Computed properties of Nb6Zn2MgIn3 (I4mm)

This crystal was modelled from Zr3ZnIn2 (P4/mmm) by replacing Zr by Nb, then replacing 25% of the In by Mg in an ordered pattern.

We optimised the atoms and lattice with plane-wave r2SCAN in VASP, keeping the symmetry. For comparison we relaxed it with PBEsol (VASP) and the machine-learned potential PET-OMat-S.

Computing times, on virtual CPUs of a shared Intel Xeon server
Method | k-points | One run
r2SCAN (VASP) | 7×7×7 | 2.6 min on 16 CPUs
PBEsol (VASP) | 7×7×7 | 4.2 min on 2 CPUs
PET-OMat-S | n/a | under 1 s on 1 CPU
One run is the wall time to compute the 12-atom cell from scratch, at fixed geometry with those k-points, plus any analysis of its bands, orbitals and charges, which differs between methods.

The density of states is a broadened average over interpolated bands, and can be 20% or more from the value at the Fermi level itself.

{"space_group": "I4mm (No. 107)", "abc_angstrom": [4.101, 4.101, 25.814], "angles": [90, 90, 90], "sites": [["Zn", "2a", 0, 0, 0.25], ["Zn", "2a", 0, 0, 0.7501], ["Nb", "4b", 0, 0.5, 0.4996], ["Nb", "4b", 0, 0.5, 0.1768], ["Nb", "4b", 0, 0.5, 0.3238], ["Mg", "2a", 0, 0, 0.0879], ["In", "2a", 0, 0, 0.5879], ["In", "2a", 0, 0, 0.4116], ["In", "2a", 0, 0, 0.9121]]}

Property | Method and value
Formation energy (eV/atom) | r2SCAN gives −0.052, PBEsol gives −0.001, PET-OMat-S gives 0.011
Volume per atom (Å³) | r2SCAN gives 18.09, PBEsol gives 17.64, PET-OMat-S gives 18.45
Bulk modulus (GPa) | PET-OMat-S gives 126
Density of states within 0.4 eV of E_F (states/eV per atom) | r2SCAN gives 0.44, PBEsol gives 0.50

It has no band gap in r2SCAN, and the states at the Fermi level are mainly Nb d.

At 0 K, PET-OMat-S finds no imaginary vibration in a supercell of 48 atoms. Its r2SCAN energy of mixing from Nb3ZnIn2 and Nb3ZnMg2 in the P4/mmm structure is −37 meV/atom.